Relaxed structures: YHfNO2

Hydrostatic pressure was applied to YHfNO2. The atoms and the lattice relaxed at each pressure.

YHfNO2 (I212121), unstable to distortion according to a learned potential, relaxed in r2SCAN+rVV10 (VASP):
{"group": "I2_12_12_1", "cell": {"a": 5.632, "b": 5.732, "c": 7.983}, "sites": [["Hf", "4b", 0.25, 0.0154, 0.5], ["N", "4c", 0, 0.25, 0.5778], ["O", "4a", 0.1172, 0, 0.25], ["O", "4c", 0, 0.25, 0.9315], ["Y", "4a", 0.2155, 0.5, 0.75]]}

YHfNO2 (I212121), at 5 GPa, relaxed in HSE06 (VASP):
{"group": "I2_12_12_1", "cell": {"a": 5.591, "b": 5.688, "c": 7.921}, "sites": [["Hf", "4b", 0.25, 0.0152, 0.5], ["N", "4c", 0, 0.25, 0.5785], ["O", "4a", 0.1159, 0, 0.25], ["O", "4c", 0, 0.25, 0.9309], ["Y", "4a", 0.2151, 0.5, 0.75]]}

YHfNO2 (I212121), at 5 GPa, relaxed in PBEsol (VASP):
{"group": "I2_12_12_1", "cell": {"a": 5.592, "b": 5.668, "c": 7.886}, "sites": [["Hf", "4b", 0.25, 0.0148, 0.5], ["N", "4c", 0, 0.25, 0.5796], ["O", "4a", 0.1153, 0, 0.25], ["O", "4c", 0, 0.25, 0.9304], ["Y", "4a", 0.2154, 0.5, 0.75]]}

YHfNO2 (I212121), at 5 GPa, relaxed in r2SCAN (VASP):
{"group": "I2_12_12_1", "cell": {"a": 5.609, "b": 5.695, "c": 7.927}, "sites": [["Hf", "4b", 0.25, 0.0151, 0.5], ["N", "4c", 0, 0.25, 0.5782], ["O", "4a", 0.117, 0, 0.25], ["O", "4c", 0, 0.25, 0.932], ["Y", "4a", 0.2162, 0.5, 0.75]]}

YHfNO2 (I212121), at 10 GPa, relaxed in HSE06 (VASP):
{"group": "I2_12_12_1", "cell": {"a": 5.566, "b": 5.639, "c": 7.848}, "sites": [["Hf", "4b", 0.25, 0.0148, 0.5], ["N", "4c", 0, 0.25, 0.579], ["O", "4a", 0.1158, 0, 0.25], ["O", "4c", 0, 0.25, 0.9316], ["Y", "4a", 0.2165, 0.5, 0.75]]}

YHfNO2 (I212121), at 10 GPa, relaxed in PBEsol (VASP):
{"group": "I2_12_12_1", "cell": {"a": 5.568, "b": 5.618, "c": 7.813}, "sites": [["Hf", "4b", 0.25, 0.4855, 0], ["N", "4c", 0, 0.25, 0.9198], ["O", "4a", 0.1152, 0.5, 0.25], ["O", "4c", 0, 0.25, 0.5689], ["Y", "4a", 0.2168, 0, 0.75]]}

YHfNO2 (I212121), at 10 GPa, relaxed in r2SCAN (VASP):
{"group": "I2_12_12_1", "cell": {"a": 5.585, "b": 5.646, "c": 7.855}, "sites": [["Hf", "4b", 0.25, 0.0147, 0.5], ["N", "4c", 0, 0.25, 0.5788], ["O", "4a", 0.1169, 0, 0.25], ["O", "4c", 0, 0.25, 0.9327], ["Y", "4a", 0.2176, 0.5, 0.75]]}

YHfNO2 (I212121), at 20 GPa, relaxed in HSE06 (VASP):
{"group": "I2_12_12_1", "cell": {"a": 5.525, "b": 5.552, "c": 7.721}, "sites": [["Hf", "4b", 0.25, 0.4857, 0], ["N", "4c", 0, 0.25, 0.9199], ["O", "4a", 0.1155, 0.5, 0.25], ["O", "4c", 0, 0.25, 0.5673], ["Y", "4a", 0.2189, 0, 0.75]]}

YHfNO2 (I212121), at 20 GPa, relaxed in PBEsol (VASP):
{"group": "I2_12_12_1", "cell": {"a": 5.528, "b": 5.528, "c": 7.686}, "sites": [["Hf", "4b", 0.25, 0.486, 0], ["N", "4c", 0, 0.25, 0.9186], ["O", "4a", 0.1147, 0.5, 0.25], ["O", "4c", 0, 0.25, 0.5678], ["Y", "4a", 0.2193, 0, 0.75]]}

YHfNO2 (I212121), at 20 GPa, relaxed in r2SCAN (VASP):
{"group": "I2_12_12_1", "cell": {"a": 5.543, "b": 5.558, "c": 7.728}, "sites": [["Hf", "4b", 0.25, 0.4858, 0], ["N", "4c", 0, 0.25, 0.9202], ["O", "4a", 0.1165, 0.5, 0.25], ["O", "4c", 0, 0.25, 0.5662], ["Y", "4a", 0.2199, 0, 0.75]]}

YHfNO2 (I212121), at 20 GPa, relaxed in r2SCAN+rVV10 (VASP):
{"group": "I2_12_12_1", "cell": {"a": 5.54, "b": 5.545, "c": 7.709}, "sites": [["Hf", "4b", 0.25, 0.4859, 0], ["N", "4c", 0, 0.25, 0.92], ["O", "4a", 0.1166, 0.5, 0.25], ["O", "4c", 0, 0.25, 0.566], ["Y", "4a", 0.2206, 0, 0.75]]}
